Computed properties of Rb2Na2PCl (R-3m)

Rb2Na2PCl was modelled from Rb2K2PCl (R-3m; itself made from Rb2Te by substitution) by replacing K by Na.

The geometry is from PBE (GPAW, 500 eV cutoff) under symmetry constraints. Values from the machine-learned potential PET-OMat-S follow a separate relaxation.

Computing times, on virtual CPUs of a shared server
Method | k-points | One run
PBE (GPAW) | 8×8×8 | 3.2 min on 4 CPUs
PET-OMat-S | n/a | under 1 s on 1 CPU
One run is the wall time to compute the 6-atom cell from scratch, at fixed geometry with those k-points, plus any analysis of its bands, orbitals and charges, which differs between methods.

A machine-learned potential finds that this structure, once disturbed, distorts and gains at least 58 meV per atom. The density of states is a broadened average over interpolated bands, and can be 20% or more from the value at the Fermi level itself. The orbitals' densities at the program's own Fermi level add up to more than the PBE density of states. Two such values in three are over 10% too low, and some by half. The formation energy's elemental references include orthorhombic P.

The crystal is trigonal (R-3m). Its primitive cell in extended XYZ format, in Å:
6
Lattice="2.9187 5.0553 0 -2.9187 5.0553 0 0 -3.3702 8.0217" pbc="T T T"
P 0 0 0
Cl 0 3.37 4.011
Na 0 0 2.698
Na 0 6.74 5.323
Rb 0 3.37 0.773
Rb 0 3.37 7.248

At 0 K, PET-OMat-S finds it unstable, with imaginary vibration at the zone centre (down to 73i cm⁻¹).

Property | Method and value
Formation energy (eV/atom) | PBE gives −0.642, PET-OMat-S gives −0.669
Volume per atom (Å³) | PBE gives 39.45, PET-OMat-S gives 39.56
Density of states at E_F (states/eV per atom) | PBE gives 0.26

It has no band gap in PBE, and the states at the Fermi level are mainly P p.